Relaxed structures: Si2GeSn

One point defect at a time was put into Si2GeSn: Si vacancy (next to 3 Ge and 1 Si); Si vacancy (next to 1 Ge and 3 Sn); Si-on-Sn antisite. The perfect cell has 32 atoms. Its lattice was held, and the atoms relaxed.

A neutral Si vacancy (next to 3 Ge and 1 Si) in Si2GeSn (P-3m1), 32-atom cell, relaxed in r2SCAN:
{"group": "P3m1", "cell": {"a": 8.159, "c": 13.43}, "sites": [["Ge", "1b", "1/3", "2/3", 0.3558], ["Ge", "1c", "2/3", "1/3", 0.6435], ["Ge", "3d", 0.1622, 0.3243, 0.6395], ["Ge", "3d", 0.3509, 0.1754, 0.3598], ["Si", "1a", 0, 0, 0.562], ["Si", "1b", "1/3", "2/3", 0.1757], ["Si", "1c", "2/3", "1/3", 0.8242], ["Si", "3d", 0.0024, 0.5012, 0.5904], ["Si", "3d", 0.0029, 0.5014, 0.4167], ["Si", "3d", 0.1645, 0.3291, 0.8215], ["Si", "3d", 0.3374, 0.1687, 0.181], ["Sn", "1a", 0, 0, 0.1105], ["Sn", "1a", 0, 0, 0.8987], ["Sn", "3d", 0.0002, 0.5001, 0.1041], ["Sn", "3d", 0.002, 0.501, 0.8927]]}

A neutral Si vacancy (next to 3 Ge and 1 Si) in Si2GeSn (P-3m1), 32-atom cell, relaxed in PBEsol:
{"group": "P3m1", "cell": {"a": 8.143, "c": 13.386}, "sites": [["Ge", "1b", "1/3", "2/3", 0.3579], ["Ge", "1c", "2/3", "1/3", 0.6423], ["Ge", "3d", 0.1613, 0.3226, 0.6362], ["Ge", "3d", 0.3335, 0.1667, 0.3655], ["Si", "1a", 0, 0, 0.5514], ["Si", "1b", "1/3", "2/3", 0.177], ["Si", "1c", "2/3", "1/3", 0.8235], ["Si", "3d", 0.0009, 0.5005, 0.4152], ["Si", "3d", 0.0027, 0.5013, 0.5893], ["Si", "3d", 0.164, 0.3281, 0.8193], ["Si", "3d", 0.3346, 0.1673, 0.1844], ["Sn", "1a", 0, 0, 0.1095], ["Sn", "1a", 0, 0, 0.8988], ["Sn", "3d", 0.0024, 0.5012, 0.8932], ["Sn", "3d", 0.5005, 0.0009, 0.1061]]}

A neutral Si vacancy (next to 1 Ge and 3 Sn) in Si2GeSn (P-3m1), 32-atom cell, relaxed in r2SCAN:
{"group": "P3m1", "cell": {"a": 8.159, "c": 13.43}, "sites": [["Ge", "1a", 0, 0, 0.655], ["Ge", "1c", "2/3", "1/3", 0.3573], ["Ge", "3d", 0.1663, 0.3326, 0.3569], ["Ge", "3d", 0.5001, 0.0002, 0.643], ["Si", "1b", "1/3", "2/3", 0.4125], ["Si", "1b", "1/3", "2/3", 0.5872], ["Si", "1c", "2/3", "1/3", 0.1759], ["Si", "3d", 0.166, 0.3321, 0.1764], ["Si", "3d", 0.3294, 0.1647, 0.5898], ["Si", "3d", 0.3322, 0.1661, 0.4143], ["Si", "3d", 0.5004, 0.0009, 0.8232], ["Sn", "1b", "1/3", "2/3", 0.1052], ["Sn", "1b", "1/3", "2/3", 0.8947], ["Sn", "3d", 0.3101, 0.1551, 0.8901], ["Sn", "3d", 0.3331, 0.1666, 0.1024]]}

A neutral Si vacancy (next to 1 Ge and 3 Sn) in Si2GeSn (P-3m1), 32-atom cell, relaxed in PBEsol:
{"group": "P3m1", "cell": {"a": 8.143, "c": 13.386}, "sites": [["Ge", "1a", 0, 0, 0.66], ["Ge", "1c", "2/3", "1/3", 0.3577], ["Ge", "3d", 0.1662, 0.3324, 0.3574], ["Ge", "3d", 0.5, 0, 0.644], ["Si", "1b", "1/3", "2/3", 0.4127], ["Si", "1b", "1/3", "2/3", 0.588], ["Si", "1c", "2/3", "1/3", 0.1748], ["Si", "3d", 0.1656, 0.3312, 0.1762], ["Si", "3d", 0.329, 0.1645, 0.5914], ["Si", "3d", 0.3318, 0.1659, 0.415], ["Si", "3d", 0.5019, 0.0037, 0.8248], ["Sn", "1b", "1/3", "2/3", 0.1045], ["Sn", "1b", "1/3", "2/3", 0.8936], ["Sn", "3d", 0.2963, 0.1481, 0.8864], ["Sn", "3d", 0.3327, 0.1663, 0.0997]]}

A neutral Si-on-Sn antisite in Si2GeSn (P-3m1), 32-atom cell, relaxed in r2SCAN:
{"group": "P3m1", "cell": {"a": 8.159, "c": 13.43}, "sites": [["Ge", "1b", "1/3", "2/3", 0.3563], ["Ge", "1c", "2/3", "1/3", 0.6444], ["Ge", "3d", 0.1654, 0.3307, 0.6465], ["Ge", "3d", 0.3316, 0.1658, 0.3549], ["Si", "1a", 0, 0, 0.4127], ["Si", "1a", 0, 0, 0.5871], ["Si", "1a", 0, 0, 0.8907], ["Si", "1b", "1/3", "2/3", 0.1758], ["Si", "1c", "2/3", "1/3", 0.8247], ["Si", "3d", 0.0002, 0.5001, 0.5888], ["Si", "3d", 0.0003, 0.5001, 0.4128], ["Si", "3d", 0.1581, 0.3161, 0.8288], ["Si", "3d", 0.3286, 0.1643, 0.1732], ["Sn", "1a", 0, 0, 0.0913], ["Sn", "3d", 0.0001, 0.5, 0.8956], ["Sn", "3d", 0.5003, 0.0007, 0.1052]]}

A neutral Si-on-Sn antisite in Si2GeSn (P-3m1), 32-atom cell, relaxed in PBEsol:
{"group": "P3m1", "cell": {"a": 8.143, "c": 13.386}, "sites": [["Ge", "1b", "1/3", "2/3", 0.3567], ["Ge", "1c", "2/3", "1/3", 0.6438], ["Ge", "3d", 0.1654, 0.3308, 0.6461], ["Ge", "3d", 0.3316, 0.1658, 0.3555], ["Si", "1a", 0, 0, 0.4127], ["Si", "1a", 0, 0, 0.5875], ["Si", "1a", 0, 0, 0.8907], ["Si", "1b", "1/3", "2/3", 0.1759], ["Si", "1c", "2/3", "1/3", 0.8245], ["Si", "3d", 0.0003, 0.5002, 0.589], ["Si", "3d", 0.0003, 0.5002, 0.4128], ["Si", "3d", 0.158, 0.316, 0.8286], ["Si", "3d", 0.3281, 0.164, 0.1735], ["Sn", "1a", 0, 0, 0.0906], ["Sn", "3d", 0.0002, 0.5001, 0.8955], ["Sn", "3d", 0.5004, 0.0009, 0.105]]}
